Relaxed structures: Si3CGe2

In Si3CGe2, every Si atom was replaced by Sn or Pb. Each began in the structure of Si3CGe2, and the atoms and the lattice relaxed within its symmetry.

Sn3CGe2 (P3m1), relaxed in PBEsol (ABINIT):
{"group": "P3m1", "cell": {"a": 4.063, "c": 10.141}, "sites": [["C", "1a", 0, 0, 0.7515], ["Ge", "1b", "1/3", "2/3", 0.4331], ["Ge", "1c", "2/3", "1/3", 0.0726], ["Sn", "1a", 0, 0, 0.968], ["Sn", "1b", "1/3", "2/3", 0.6946], ["Sn", "1c", "2/3", "1/3", 0.3302]]}

Pb3CGe2 (P3m1), relaxed in PBEsol (ABINIT):
{"group": "P3m1", "cell": {"a": 4.213, "c": 10.618}, "sites": [["C", "1a", 0, 0, 0.7517], ["Ge", "1b", "1/3", "2/3", 0.4333], ["Ge", "1c", "2/3", "1/3", 0.0744], ["Pb", "1a", 0, 0, 0.967], ["Pb", "1b", "1/3", "2/3", 0.6943], ["Pb", "1c", "2/3", "1/3", 0.3294]]}
